Relaxed structures: RbRuO3

In RbRuO3, every Rb atom was replaced by Li, Na or Cs. Each began in the structure of RbRuO3, and the atoms and the lattice relaxed within its symmetry.

LiRuO3 (R-3m), unstable to distortion according to a learned potential, relaxed in r2SCAN (VASP):
{"group": "R-3m", "cell": {"a": 5.306, "c": 14.821}, "sites": [["Li", "6c", 0, 0, 0.1585], ["O", "18h", 0.0085, 0.5043, 0.9201], ["Ru", "6c", 0, 0, 0.3369]]}

LiRuO3 (R-3m), unstable to distortion according to a learned potential, relaxed in PBEsol (VASP):
{"group": "R-3m", "cell": {"a": 5.295, "c": 14.775}, "sites": [["Li", "6c", 0, 0, 0.1575], ["O", "18h", 0.0083, 0.5041, 0.9203], ["Ru", "6c", 0, 0, 0.3368]]}

NaRuO3 (R-3m), unstable to distortion according to a learned potential, relaxed in PBEsol (VASP):
{"group": "R-3m", "cell": {"a": 5.307, "c": 15.58}, "sites": [["Na", "6c", 0, 0, 0.1323], ["O", "18h", 0.0046, 0.5023, 0.9245], ["Ru", "6c", 0, 0, 0.3352]]}

CsRuO3 (R-3m), held on the lattice of RbRuO3, relaxed in r2SCAN (VASP):
{"group": "R-3m", "cell": {"a": 5.401, "c": 18.138}, "sites": [["Cs", "6c", 0, 0, 0.1237], ["O", "18h", 0.0002, 0.5001, 0.936], ["Ru", "6c", 0, 0, 0.3335]]}

CsRuO3 (R-3m), held on the lattice of RbRuO3, relaxed in PBEsol (VASP):
{"group": "R-3m", "cell": {"a": 5.386, "c": 17.958}, "sites": [["Cs", "6c", 0, 0, 0.1235], ["O", "18h", 0.0004, 0.5002, 0.9356], ["Ru", "6c", 0, 0, 0.3336]]}
